Relaxed structures: ZnGeN2

In ZnGeN2, a fraction x of the Ge atoms was replaced by Si. Every composition used one cell of 16 atoms with 4 of these sites, and the atoms and the lattice relaxed.

Zn2SiGeN4 (Pc), relaxed in LDA (VASP):
{"group": "Pc", "cell": {"a": 5.072, "b": 5.304, "c": 8.053, "beta": 128.91}, "sites": [["Ge", "2a", 0.6261, 0.1737, 0.6257], ["N", "2a", 0.2328, 0.3129, 0.3893], ["N", "2a", 0.5451, 0.1597, 0.1487], ["N", "2a", 0.7564, 0.3617, 0.8605], ["N", "2a", 0.9669, 0.1873, 0.602], ["Si", "2a", 0.8753, 0.3253, 0.3751], ["Zn", "2a", 0.125, 0.1699, 0.1241], ["Zn", "2a", 0.3746, 0.3379, 0.8747]]}

ZnSiN2 (Pna21), relaxed in LDA (VASP):
{"group": "Pna2_1", "cell": {"a": 5.207, "b": 6.186, "c": 4.995}, "sites": [["N", "4a", 0.0578, 0.101, 0.3479], ["N", "4a", 0.1056, 0.6497, 0.4024], ["Si", "4a", 0.074, 0.1251, 0.0002], ["Zn", "4a", 0.0841, 0.6246, 0.0005]]}
